Relaxed structures: WMoPd4

Films of WMoPd4 were cut with (110) or (101) faces. Each has the bulk's composition, and bare surfaces. The in-plane lattice was held at the bulk's, and all atoms relaxed.

WMoPd4 (P4/mmm), relaxed in r2SCAN+SOC:
{"group": "P4/mmm", "cell": {"a": 2.745, "c": 11.936}, "sites": [["Mo", "1d", 0.5, 0.5, 0.5], ["Pd", "2g", 0, 0, 0.3373], ["Pd", "2h", 0.5, 0.5, 0.1626], ["W", "1a", 0, 0, 0]]}

The (110) surface of WMoPd4 (P4/mmm), 7.7 Å film, relaxed in r2SCAN:
24
Lattice="11.9355 0 0 0 3.8815 0 0 0 18.7965" pbc="T T F"
Pd 1.868 0 6.437
Pd 10.068 0 6.437
Pd 4.043 1.941 6.459
Pd 7.892 1.941 6.459
Mo 5.968 0 6.685
W 0 1.941 6.653
Mo 5.968 1.941 8.344
W 0 0 8.383
Pd 3.996 0 8.413
Pd 7.939 0 8.413
Pd 1.965 1.941 8.409
Pd 9.971 1.941 8.409
Pd 1.965 0 10.388
Pd 9.971 0 10.388
W 0 1.941 10.414
Pd 3.996 1.941 10.383
Pd 7.939 1.941 10.383
Mo 5.968 0 10.452
W 0 0 12.143
Mo 5.968 1.941 12.112
Pd 4.043 0 12.338
Pd 7.892 0 12.338
Pd 1.868 1.941 12.36
Pd 10.068 1.941 12.36

The (110) surface of WMoPd4 (P4/mmm), 7.7 Å film, relaxed in PBEsol:
24
Lattice="11.8115 0 0 0 3.8643 0 0 0 18.7965" pbc="T T F"
Pd 1.868 0 6.465
Pd 9.944 0 6.465
Pd 3.995 1.932 6.492
Pd 7.817 1.932 6.492
W 0 1.932 6.646
Mo 5.906 0 6.689
W 0 0 8.385
Pd 3.954 0 8.423
Pd 7.857 0 8.423
Pd 1.942 1.932 8.417
Mo 5.906 1.932 8.362
Pd 9.869 1.932 8.417
Pd 1.942 0 10.379
Mo 5.906 0 10.435
Pd 9.869 0 10.379
W 0 1.932 10.412
Pd 3.954 1.932 10.374
Pd 7.857 1.932 10.374
Mo 5.906 1.932 12.107
W 0 0 12.151
Pd 3.995 0 12.304
Pd 7.817 0 12.304
Pd 1.868 1.932 12.332
Pd 9.944 1.932 12.332

The (110) surface of WMoPd4 (P4/mmm), 7.7 Å film, relaxed in r2SCAN+SOC:
24
Lattice="11.9358 0 0 0 3.8818 0 0 0 18.7965" pbc="T T F"
Pd 1.866 0 6.436
Pd 10.07 0 6.436
Pd 4.041 1.941 6.462
Pd 7.895 1.941 6.462
W 0 1.941 6.647
Mo 5.968 0 6.684
Mo 5.968 1.941 8.344
W 0 0 8.386
Pd 3.996 0 8.414
Pd 7.94 0 8.414
Pd 1.963 1.941 8.41
Pd 9.973 1.941 8.41
Pd 1.963 0 10.387
Pd 9.973 0 10.387
W 0 1.941 10.411
Pd 3.996 1.941 10.383
Pd 7.94 1.941 10.383
Mo 5.968 0 10.453
Mo 5.968 1.941 12.112
W 0 0 12.15
Pd 4.041 0 12.334
Pd 7.895 0 12.334
Pd 1.866 1.941 12.36
Pd 10.07 1.941 12.36

The (101) surface of WMoPd4 (P4/mmm), 10.6 Å film, relaxed in r2SCAN:
24
Lattice="12.247 0 0 0 2.7446 0 0 0 22.7827" pbc="T T F"
Pd 7.616 0 6.472
Pd 1.481 1.372 6.461
W 11.699 0 7.542
Mo 5.559 1.372 7.549
Pd 3.331 0 8.101
Pd 9.478 1.372 8.092
Pd 7.156 0 9.168
Pd 1.032 1.372 9.178
Mo 4.887 1.372 9.947
W 11.006 0 9.992
Pd 8.841 1.372 10.947
Pd 2.734 0 10.962
Pd 6.402 0 11.821
Pd 0.295 1.372 11.836
W 10.377 0 12.79
Mo 4.249 1.372 12.835
Pd 1.98 0 13.615
Pd 8.104 1.372 13.605
Pd 5.805 0 14.682
Pd 11.905 1.372 14.691
W 9.684 0 15.241
Mo 3.577 1.372 15.234
Pd 1.52 0 16.311
Pd 7.655 1.372 16.322

The (101) surface of WMoPd4 (P4/mmm), 10.6 Å film, relaxed in PBEsol:
24
Lattice="12.1234 0 0 0 2.7324 0 0 0 22.7827" pbc="T T F"
Pd 7.561 0 6.516
Pd 1.498 1.366 6.506
W 11.587 0 7.545
Mo 5.509 1.366 7.559
Pd 3.304 0 8.143
Pd 9.383 1.366 8.128
Pd 7.077 0 9.183
Pd 1.018 1.366 9.19
W 10.895 0 10.004
Mo 4.837 1.366 9.969
Pd 2.693 0 10.964
Pd 8.738 1.366 10.951
Pd 6.351 0 11.819
Pd 0.306 1.366 11.831
W 10.272 0 12.778
Mo 4.207 1.366 12.813
Pd 1.967 0 13.599
Pd 8.026 1.366 13.593
Pd 5.74 0 14.639
Pd 11.784 1.366 14.654
W 9.58 0 15.238
Mo 3.535 1.366 15.223
Pd 1.483 0 16.267
Pd 7.545 1.366 16.277

The (101) surface of WMoPd4 (P4/mmm), 10.6 Å film, relaxed in r2SCAN+SOC:
24
Lattice="12.2473 0 0 0 2.7448 0 0 0 22.7827" pbc="T T F"
Pd 7.618 0 6.475
Pd 1.482 1.372 6.463
W 11.699 0 7.539
Mo 5.559 1.372 7.55
Pd 3.33 0 8.103
Pd 9.478 1.372 8.094
Pd 7.156 0 9.169
Pd 1.031 1.372 9.179
Mo 4.887 1.372 9.949
W 11.006 0 9.994
Pd 8.841 1.372 10.948
Pd 2.733 0 10.962
Pd 6.403 0 11.821
Pd 0.295 1.372 11.835
W 10.378 0 12.789
Mo 4.249 1.372 12.834
Pd 1.98 0 13.613
Pd 8.105 1.372 13.604
Pd 5.806 0 14.679
Pd 11.905 1.372 14.689
W 9.685 0 15.244
Mo 3.577 1.372 15.233
Pd 1.518 0 16.308
Pd 7.655 1.372 16.319
